Relaxed structures: CdZn4Se3Te2

Films of CdZn4Se3Te2 with (11-20) faces were cut to different thicknesses. Each has the bulk's composition, and bare surfaces. Indices refer to the conventional cell of the ordered crystal (R3m). The in-plane lattice was held at the bulk's, and all atoms relaxed.

The (11-20) surface of CdZn4Se3Te2 (R3m), 4.2 Å film, relaxed in PBEsol (VASP):
20
Lattice="17.3168 -0.0001 0 -0.9976 7.1296 0 0 0 15.0781" pbc="T T F"
Te 15.962 1.056 5.966
Te 2.037 4.289 6.141
Se 9.024 2.644 6.471
Se 12.011 5.319 6.467
Se 5.052 7.094 6.456
Zn 13.76 0.375 7.142
Cd -0.389 3.37 7.153
Zn 6.85 2.067 7.29
Zn 9.829 4.753 7.273
Zn 2.883 6.463 7.272
Zn 10.328 1.189 7.805
Zn 3.382 2.898 7.806
Zn 6.351 5.631 7.788
Zn 13.261 3.94 7.936
Cd -0.888 6.935 7.925
Se 12.51 1.754 8.611
Se 5.55 3.53 8.622
Se 8.525 6.208 8.607
Te 2.535 0.724 8.937
Te 15.463 4.621 9.112

The (11-20) surface of CdZn4Se3Te2 (R3m), 6.2 Å film, relaxed in PBEsol (VASP):
30
Lattice="17.3168 -0.0001 0 -0.9976 7.1296 0 0 0 17.1562" pbc="T T F"
Te 16.004 0.91 6.016
Te 2.354 3.995 6.203
Se 9.149 2.532 6.492
Se 12.019 5.304 6.479
Se 5.262 6.914 6.481
Cd -0.283 3.371 6.693
Zn 2.987 6.368 6.942
Zn 13.662 0.435 6.982
Zn 6.893 2.015 7.072
Zn 9.773 4.767 7.065
Cd 16.984 0.25 8.578
Te 2.518 0.598 8.578
Zn 10.013 1.547 8.578
Se 12.48 1.835 8.578
Zn 3.157 3.163 8.578
Se 5.635 3.443 8.578
Zn 12.847 4.335 8.578
Te 15.475 4.641 8.578
Zn 6.081 5.921 8.578
Se 8.541 6.205 8.578
Zn 6.893 2.015 10.085
Zn 9.773 4.767 10.091
Zn 13.662 0.435 10.174
Zn 2.987 6.368 10.214
Cd -0.283 3.371 10.463
Se 9.149 2.532 10.665
Se 12.019 5.304 10.677
Se 5.262 6.914 10.675
Te 2.354 3.995 10.953
Te 16.004 0.91 11.14

The (11-20) surface of CdZn4Se3Te2 (R3m), 8.3 Å film, relaxed in PBEsol (VASP):
40
Lattice="17.3168 -0.0001 0 -0.9976 7.1296 0 0 0 19.2344" pbc="T T F"
Te 15.921 0.958 5.817
Te 2.351 3.989 6.095
Se 9.137 2.546 6.53
Se 12.009 5.304 6.522
Se 5.313 6.906 6.502
Cd -0.254 3.3 6.733
Zn 3.061 6.291 7
Zn 13.707 0.417 7.054
Zn 6.921 1.983 7.222
Zn 9.8 4.738 7.221
Cd 17.157 0.141 8.17
Zn 3.202 3.074 8.384
Zn 10.07 1.483 8.501
Zn 12.929 4.26 8.505
Zn 6.136 5.85 8.523
Te 2.611 0.528 8.619
Se 12.52 1.788 8.649
Te 15.538 4.602 8.62
Se 5.643 3.403 8.678
Se 8.579 6.17 8.706
Se 9.078 2.605 10.528
Te 16.037 1.037 10.615
Te 2.112 4.093 10.615
Se 12.021 5.352 10.585
Se 5.144 6.968 10.556
Zn 13.427 0.696 10.729
Zn 6.634 2.285 10.711
Zn 9.572 5.048 10.733
Zn 2.703 6.639 10.85
Cd 16.658 3.706 11.064
Zn 10.299 1.174 12.014
Zn 6.422 5.548 12.012
Zn 3.56 2.726 12.234
Zn 13.209 3.981 12.18
Cd -0.752 6.864 12.501
Se 12.508 1.739 12.713
Se 5.812 3.341 12.733
Se 8.638 6.111 12.705
Te 2.849 0.424 13.14
Te 15.422 4.522 13.417
